Relaxed structures: TiMoTe4

A uniaxial stress strained a sheet of TiMoTe4 along a shortest lattice vector. Positive strain is tensile. The atoms and the rest of the lattice relaxed, so that the only stress is the imposed one.

A sheet of TiMoTe4, relaxed in PBEsol (VASP):
6
Lattice="0 -6.4359 0 3.2781 0 0 0 0 17.1126" pbc="T T F"
Te 0 -6.031 6.475
Te 1.639 -2.867 6.979
Mo 1.639 -5.299 8.487
Ti 0 -1.27 8.617
Te 0 -3.749 10.107
Te 1.639 -0.446 10.659

A sheet of TiMoTe4, -2% uniaxial strain along a shortest lattice vector, relaxed in PBEsol (VASP):
6
Lattice="0 -6.4502 0 3.213 0 0 0 0 17.1126" pbc="T T F"
Te 0 -6.066 6.462
Te 1.607 -2.886 6.957
Mo 1.607 -5.315 8.489
Ti 0 -1.266 8.62
Te 0 -3.745 10.118
Te 1.607 -0.427 10.677

A sheet of TiMoTe4, -1% uniaxial strain along a shortest lattice vector, relaxed in PBEsol (VASP):
6
Lattice="0 -6.4391 0 3.2458 0 0 0 0 17.1126" pbc="T T F"
Te 0 -6.044 6.468
Te 1.623 -2.873 6.964
Mo 1.623 -5.304 8.49
Ti 0 -1.267 8.618
Te 0 -3.745 10.114
Te 1.623 -0.437 10.669

A sheet of TiMoTe4, +1% uniaxial strain along a shortest lattice vector, relaxed in PBEsol (VASP):
6
Lattice="0 -6.4363 0 3.3114 0 0 0 0 17.1126" pbc="T T F"
Te 0 -6.017 6.479
Te 1.656 -2.863 7.006
Mo 1.656 -5.299 8.484
Ti 0 -1.272 8.612
Te 0 -3.755 10.093
Te 1.656 -0.456 10.648

A sheet of TiMoTe4, +2% uniaxial strain along a shortest lattice vector, relaxed in PBEsol (VASP):
6
Lattice="0 -6.4411 0 3.3442 0 0 0 0 17.1126" pbc="T T F"
Te 0 -6.011 6.484
Te 1.672 -2.863 7.032
Mo 1.672 -5.302 8.481
Ti 0 -1.273 8.609
Te 0 -3.763 10.079
Te 1.672 -0.465 10.638

A sheet of TiMoTe4, +2% uniaxial strain along a shortest lattice vector, other dimensions held, relaxed in PBEsol (VASP):
6
Lattice="0 -6.4363 0 3.3442 0 0 0 0 17.1126" pbc="T T F"
Te 0 -6.006 6.483
Te 1.672 -2.861 7.03
Mo 1.672 -5.298 8.481
Ti 0 -1.272 8.61
Te 0 -3.76 10.08
Te 1.672 -0.465 10.639
